Relaxed structures: CdSn3Te4

In CdSn3Te4, a fraction x of the Cd atoms was replaced by Zn. Every composition used one cell of 16 atoms with 2 of these sites, and the atoms and the lattice relaxed.

CdSn3Te4 (P4/mmm), relaxed in PBEsol (VASP):
{"group": "P4/mmm", "cell": {"a": 4.395, "c": 12.423}, "sites": [["Cd", "1a", 0, 0, 0], ["Sn", "1b", 0, 0, 0.5], ["Sn", "2h", 0.5, 0.5, 0.2465], ["Te", "1c", 0.5, 0.5, 0], ["Te", "1d", 0.5, 0.5, 0.5], ["Te", "2g", 0, 0, 0.246]]}

ZnCdSn6Te8 (I4/mmm), unstable to distortion according to a learned potential, relaxed in PBEsol (VASP):
{"group": "I4/mmm", "cell": {"a": 6.192, "c": 24.629}, "sites": [["Cd", "2b", 0, 0, 0.5], ["Sn", "4e", 0, 0, 0.2476], ["Sn", "8g", 0, 0.5, 0.1227], ["Te", "4c", 0, 0.5, 0], ["Te", "4d", 0, 0.5, 0.25], ["Te", "4e", 0, 0, 0.1168], ["Te", "4e", 0, 0, 0.3753], ["Zn", "2a", 0, 0, 0]]}

ZnSn3Te4 (P4/mmm), relaxed in r2SCAN (VASP):
{"group": "P4/mmm", "cell": {"a": 4.42, "c": 12.346}, "sites": [["Sn", "1b", 0, 0, 0.5], ["Sn", "2h", 0.5, 0.5, 0.2431], ["Te", "1c", 0.5, 0.5, 0], ["Te", "1d", 0.5, 0.5, 0.5], ["Te", "2g", 0, 0, 0.236], ["Zn", "1a", 0, 0, 0]]}

ZnSn3Te4 (P4/mmm), relaxed in PBEsol (VASP):
{"group": "P4/mmm", "cell": {"a": 4.363, "c": 12.212}, "sites": [["Sn", "1b", 0, 0, 0.5], ["Sn", "2h", 0.5, 0.5, 0.2444], ["Te", "1c", 0.5, 0.5, 0], ["Te", "1d", 0.5, 0.5, 0.5], ["Te", "2g", 0, 0, 0.2372], ["Zn", "1a", 0, 0, 0]]}
